Crystal record: B4NPAs2 (P-4m2)

This crystal was derived from Ga4NPAs2 (P-4m2; itself made from GaP by substitution) by replacing Ga by B.

Method
Our DFT code relaxed the cell in r2SCAN, with our DFT code's soft PAW datasets, plane waves to 500 eV, Gaussian smearing of 0.02 eV. That geometry also served for the hybrid HSE06 (VASP). A copy was also relaxed with PBEsol (our DFT code).

Computing times, on virtual CPUs of a shared AMD EPYC server
Method | k-points | One run
r2SCAN (our DFT code) | 8×8×3 | 21 s on 1 CPU
PBEsol (our DFT code) | 8×8×3 | 11 s on 1 CPU
SCAN (VASP) | 8×8×3 | not given
TASK (VASP) | 8×8×3 | not given
PBE0-1/3 (VASP) | 4×4×2 | not given
HSE06 (VASP) | 4×4×2 | not given
One run is the wall time to compute the 8-atom cell from scratch, at fixed geometry with those k-points, plus any analysis of its bands, orbitals and charges, which differs between methods.

A machine-learned potential finds that this structure, once disturbed, distorts and gains at least 119 meV per atom. The formation energy's elemental references include orthorhombic P.

Structure
The crystal is tetragonal (P-4m2). Its primitive cell in fractional coordinates:
a, b, c = 3.159, 3.159, 8.901 Å; α, β, γ = 90°, 90°, 90°
N 0 0 0.5
P 0 0 0
B 0.5 0 0.8736
B 0 0.5 0.1264
B 0.5 0 0.4049
B 0 0.5 0.5951
As 0.5 0.5 0.2658
As 0.5 0.5 0.7342

Properties
Property | r2SCAN | HSE06 | PBEsol
Band gap (eV) | 0.66 | 1.25 | 0.27
Formation energy (eV/atom) | −0.054 | n/a | −0.039
Volume per atom (Å³) | 11.10 | n/a | 10.97
Harmonic-mean electron mass (m_e) | 0.320 | n/a | n/a
Harmonic-mean hole mass (m_e) | 0.27 | n/a | n/a

In r2SCAN the gap is direct; the valence edge is mainly B p and As p; the conduction edge is mainly B p. PBE0-1/3 typically makes a semiconductor's gap 1.1 eV too wide. The hybrid PBE0-1/3 in the program VASP disagrees on the band gap, giving 2.52 eV.

Stability
At 0 K, PBEsol finds it unstable against strain.